Ag2CuInSe4 (I-42m)

The starting structure is a calculated one from the Alexandria database (agm004851921).

How was it computed?
The geometry is from r2SCAN (our DFT code, 500 eV cutoff) under symmetry constraints. Values from PBEsol (our DFT code) and the machine-learned potential PET-OMAD-S follow a separate relaxation.

Computing times, on virtual CPUs of a shared AMD EPYC server
Method | k-points | One run
r2SCAN (our DFT code) | 7×7×7 | 1.7 min on 1 CPU
r2SCAN (VASP) | 7×7×7 | not given
PBEsol (our DFT code) | 7×7×7 | 60 s on 1 CPU
rMS-RPBEl (VASP) | 7×7×7 | not given
r2SCAN+SOC (our DFT code) | 7×7×7 | 2.4 min on 2 CPUs
HSE06 (VASP) | 4×4×4 | not given
PET-OMAD-S | n/a | under 1 s on 1 CPU
One run is the wall time to compute the 8-atom cell from scratch, at fixed geometry with those k-points, plus any analysis of its bands, orbitals and charges, which differs between methods.

The density of states is a broadened average over interpolated bands, and can be 20% or more from the value at the Fermi level itself.

Where are the atoms?
The crystal is tetragonal (I-42m). Its primitive cell in fractional coordinates:
a, b, c = 6.198, 6.198, 6.198 Å; α, β, γ = 108.76°, 108.76°, 110.9°
Cu 0 0 0
Se 0.4048 0.0524 0
Se 0.9476 0.9476 0.3524
Se 0.0524 0.4048 0
Se 0.5952 0.5952 0.6476
Ag 0.25 0.75 0.5
Ag 0.75 0.25 0.5
In 0.5 0.5 0

What is known of its stability?
At 0 K, PBEsol finds no imaginary vibration at the zone centre.

What does the calculation predict?
Formation energy (eV/atom): r2SCAN gives −0.251, PBEsol gives −0.146, PET-OMAD-S gives −0.146
Volume per atom (Å³): r2SCAN gives 22.90, PBEsol gives 22.05, PET-OMAD-S gives 22.01
Bulk modulus (GPa): PBEsol gives 55, PET-OMAD-S gives 52
Density of states at E_F (states/eV per atom): r2SCAN gives 0.52, PBEsol gives 0.48
Shear modulus (GPa): PBEsol gives 10, PET-OMAD-S gives 14
Highest phonon at Γ (cm⁻¹): PBEsol gives 237, PET-OMAD-S gives 233

It has no band gap in r2SCAN, and the states at the Fermi level are mainly Se p and Cu d.